Relaxed structures: Sr2Cu2Zn

In Sr2Cu2Zn, one Cu atom in 14 was replaced by Li or Au. All runs used one cell of 35 atoms, in which the atoms and the lattice relaxed.

Sr2Cu2Zn (C2/m), relaxed in r2SCAN:
{"group": "C2/m", "cell": {"a": 7.405, "b": 9.538, "c": 4.278, "beta": 125.22}, "sites": [["Cu", "4i", 0.2047, 0, 0.2043], ["Sr", "4g", 0, 0.3141, 0], ["Zn", "2c", 0, 0, 0.5]]}

Li substituting for Cu in Sr2Cu2Zn (C2/m), 1 in 14, relaxed in r2SCAN:
35
Lattice="0 0 -9.5796 2.1405 9.0958 -4.7898 8.5929 -6.0715 0" pbc="T T T"
Sr 4.306 6.076 -12.598
Sr 6.481 3.007 -11.357
Sr 2.25 3.086 -11.405
Sr 10.721 2.997 -11.326
Li 8.577 -4.7 -9.58
Cu 8.587 -1.371 -9.58
Cu 4.308 -1.225 -9.58
Zn 2.164 -0.036 -9.58
Zn 6.447 -0.019 -9.58
Cu 8.599 1.136 -9.58
Cu 4.29 1.246 -9.58
Cu 4.323 4.821 -9.58
Zn 2.147 6.022 -9.58
Cu 4.279 7.282 -9.58
Sr 6.481 3.007 -7.802
Sr 10.721 2.997 -7.833
Sr 2.25 3.086 -7.754
Sr 6.333 -2.983 -7.745
Sr 4.243 0.021 -6.567
Sr 8.595 -0.031 -6.58
Sr 4.306 6.076 -6.561
Cu 6.444 -4.221 -4.79
Zn 4.297 -3.008 -4.79
Zn 8.586 -3.012 -4.79
Cu 6.433 -1.729 -4.79
Cu 6.407 1.713 -4.79
Cu 2.13 1.816 -4.79
Zn 8.556 2.938 -4.79
Zn 4.304 3.029 -4.79
Cu 6.462 4.215 -4.79
Cu 2.159 4.287 -4.79
Cu 2.144 7.872 -4.79
Sr 4.243 0.021 -3.013
Sr 8.595 -0.031 -3
Sr 6.333 -2.983 -1.834

Li substituting for Cu in Sr2Cu2Zn (C2/m), 1 in 14, relaxed in PBEsol:
35
Lattice="0 0 -9.4936 2.1388 8.7395 -4.7468 8.5808 -5.8324 0" pbc="T T T"
Sr 4.323 5.829 -12.466
Sr 6.474 2.884 -11.278
Sr 2.225 2.967 -11.324
Sr 2.136 8.712 -11.238
Li 8.556 -4.484 -9.494
Cu 8.571 -1.348 -9.494
Cu 4.303 -1.208 -9.494
Zn 2.156 -0.028 -9.494
Zn 6.434 0 -9.494
Cu 8.591 1.184 -9.494
Cu 4.278 1.306 -9.494
Cu 4.32 4.529 -9.494
Zn 2.15 5.786 -9.494
Cu 4.28 7.034 -9.494
Sr 6.326 -2.865 -7.657
Sr 6.474 2.884 -7.709
Sr 2.225 2.967 -7.663
Sr 2.136 8.712 -7.749
Sr 4.218 0.025 -6.53
Sr 8.59 -0.026 -6.549
Sr 4.323 5.829 -6.521
Cu 6.441 -4.1 -4.747
Zn 4.297 -2.894 -4.747
Zn 8.567 -2.87 -4.747
Cu 6.414 -1.528 -4.747
Cu 6.399 1.5 -4.747
Cu 2.12 1.714 -4.747
Zn 8.548 2.799 -4.747
Zn 4.301 2.903 -4.747
Cu 6.461 4.066 -4.747
Cu 2.16 4.233 -4.747
Cu 2.15 7.43 -4.747
Sr 4.218 0.025 -2.963
Sr 8.59 -0.026 -2.945
Sr 6.326 -2.865 -1.836

Li substituting for Cu in Sr2Cu2Zn (C2/m), 1 in 14, relaxed in HSE06:
35
Lattice="0 0 -9.6996 2.1771 9.1838 -4.8498 8.7884 -6.1416 0" pbc="T T T"
Sr 4.399 6.13 -12.727
Sr 2.275 3.109 -11.572
Sr 6.613 3.033 -11.528
Sr 10.958 3.014 -11.493
Li 8.774 -4.763 -9.7
Cu 8.777 -1.419 -9.7
Cu 4.41 -1.271 -9.7
Zn 2.216 -0.042 -9.7
Zn 6.586 -0.017 -9.7
Cu 8.786 1.192 -9.7
Cu 4.379 1.302 -9.7
Cu 4.406 4.821 -9.7
Zn 2.186 6.089 -9.7
Cu 4.371 7.377 -9.7
Sr 6.613 3.033 -7.871
Sr 10.958 3.014 -7.906
Sr 6.494 -3.028 -7.82
Sr 2.275 3.109 -7.827
Sr 4.34 0.015 -6.677
Sr 8.78 -0.034 -6.688
Sr 4.399 6.13 -6.672
Cu 6.594 -4.315 -4.85
Zn 4.397 -3.056 -4.85
Zn 8.777 -3.048 -4.85
Cu 6.573 -1.722 -4.85
Cu 6.541 1.692 -4.85
Cu 2.176 1.808 -4.85
Zn 8.739 2.96 -4.85
Zn 4.392 3.062 -4.85
Cu 6.599 4.29 -4.85
Cu 2.197 4.382 -4.85
Cu 2.182 7.887 -4.85
Sr 4.34 0.015 -3.022
Sr 8.78 -0.034 -3.011
Sr 6.494 -3.028 -1.879

Au substituting for Cu in Sr2Cu2Zn (C2/m), 1 in 14, relaxed in r2SCAN:
35
Lattice="0 0 -9.5408 2.1395 9.077 -4.7704 8.5876 -6.0586 0" pbc="T T T"
Sr 4.281 6.056 -12.542
Sr 2.208 3.032 -11.332
Sr 6.454 3.002 -11.308
Au 8.582 -4.502 -9.541
Cu 8.591 -1.383 -9.541
Cu 4.29 -1.244 -9.541
Zn 2.161 -0.015 -9.541
Zn 6.454 -0.046 -9.541
Cu 8.595 1.123 -9.541
Cu 4.317 1.212 -9.541
Cu 4.307 4.827 -9.541
Zn 2.144 6.017 -9.541
Cu 4.268 7.299 -9.541
Sr 6.454 3.002 -7.773
Sr 6.377 -3.013 -7.748
Sr 2.208 3.032 -7.75
Sr 8.564 -6.04 -6.555
Sr 4.281 -0.003 -6.541
Sr 8.604 -0.024 -6.548
Sr 4.281 6.056 -6.539
Cu 6.431 -4.219 -4.77
Zn 4.288 -3.005 -4.77
Zn 8.583 -3.025 -4.77
Cu 6.44 -1.75 -4.77
Cu 6.426 1.741 -4.77
Cu 2.132 1.768 -4.77
Zn 4.29 3 -4.77
Zn 8.555 2.989 -4.77
Cu 2.151 4.233 -4.77
Cu 6.422 4.223 -4.77
Cu 2.135 7.885 -4.77
Sr 8.564 -6.04 -2.986
Sr 4.281 -0.003 -3
Sr 8.604 -0.024 -2.993
Sr 6.377 -3.013 -1.793

Au substituting for Cu in Sr2Cu2Zn (C2/m), 1 in 14, relaxed in PBEsol:
35
Lattice="0 0 -9.4363 2.1354 8.7687 -4.7182 8.5653 -5.8514 0" pbc="T T T"
Sr 4.283 5.849 -12.385
Sr 2.209 2.931 -11.232
Sr 6.443 2.896 -11.204
Au 8.554 -4.287 -9.436
Cu 8.569 -1.413 -9.436
Cu 4.273 -1.243 -9.436
Zn 2.145 -0.007 -9.436
Zn 6.435 -0.04 -9.436
Cu 8.575 1.137 -9.436
Cu 4.302 1.248 -9.436
Cu 4.302 4.605 -9.436
Zn 2.145 5.814 -9.436
Cu 4.257 7.132 -9.436
Sr 6.443 2.896 -7.669
Sr 6.346 -2.906 -7.639
Sr 2.209 2.931 -7.64
Sr 8.535 -5.83 -6.505
Sr 4.261 0.002 -6.493
Sr 8.59 -0.031 -6.503
Sr 4.283 5.849 -6.488
Cu 6.414 -4.106 -4.718
Zn 4.277 -2.889 -4.718
Zn 8.56 -2.91 -4.718
Cu 6.422 -1.577 -4.718
Cu 2.123 1.64 -4.718
Cu 6.417 1.568 -4.718
Zn 4.283 2.887 -4.718
Zn 8.54 2.876 -4.718
Cu 6.411 4.11 -4.718
Cu 2.154 4.159 -4.718
Cu 2.134 7.525 -4.718
Sr 8.535 -5.83 -2.931
Sr 4.261 0.002 -2.943
Sr 8.59 -0.031 -2.934
Sr 6.346 -2.906 -1.797

Au substituting for Cu in Sr2Cu2Zn (C2/m), 1 in 14, relaxed in HSE06:
35
Lattice="0 0 -9.6401 2.1731 9.1885 -4.82 8.7659 -6.1432 0" pbc="T T T"
Sr 4.367 6.124 -12.642
Sr 6.574 3.037 -11.455
Sr 2.228 3.062 -11.47
Au 8.759 -4.575 -9.64
Cu 8.763 -1.435 -9.64
Cu 4.372 -1.288 -9.64
Zn 2.191 -0.011 -9.64
Zn 6.581 -0.044 -9.64
Cu 8.763 1.184 -9.64
Cu 4.397 1.263 -9.64
Cu 4.381 4.845 -9.64
Zn 2.177 6.1 -9.64
Cu 4.348 7.42 -9.64
Sr 6.526 -3.063 -7.811
Sr 6.574 3.037 -7.825
Sr 2.228 3.062 -7.81
Sr 8.747 -6.123 -6.656
Sr 4.371 -0.007 -6.636
Sr 8.771 -0.032 -6.645
Sr 4.367 6.124 -6.638
Cu 6.567 -4.321 -4.82
Zn 4.377 -3.054 -4.82
Zn 8.761 -3.069 -4.82
Cu 6.569 -1.753 -4.82
Cu 6.561 1.731 -4.82
Cu 2.178 1.765 -4.82
Zn 4.375 3.038 -4.82
Zn 8.738 3.026 -4.82
Cu 2.192 4.338 -4.82
Cu 6.552 4.312 -4.82
Cu 2.169 7.902 -4.82
Sr 8.747 -6.123 -2.984
Sr 4.371 -0.007 -3.004
Sr 8.771 -0.032 -2.995
Sr 6.526 -3.063 -1.83
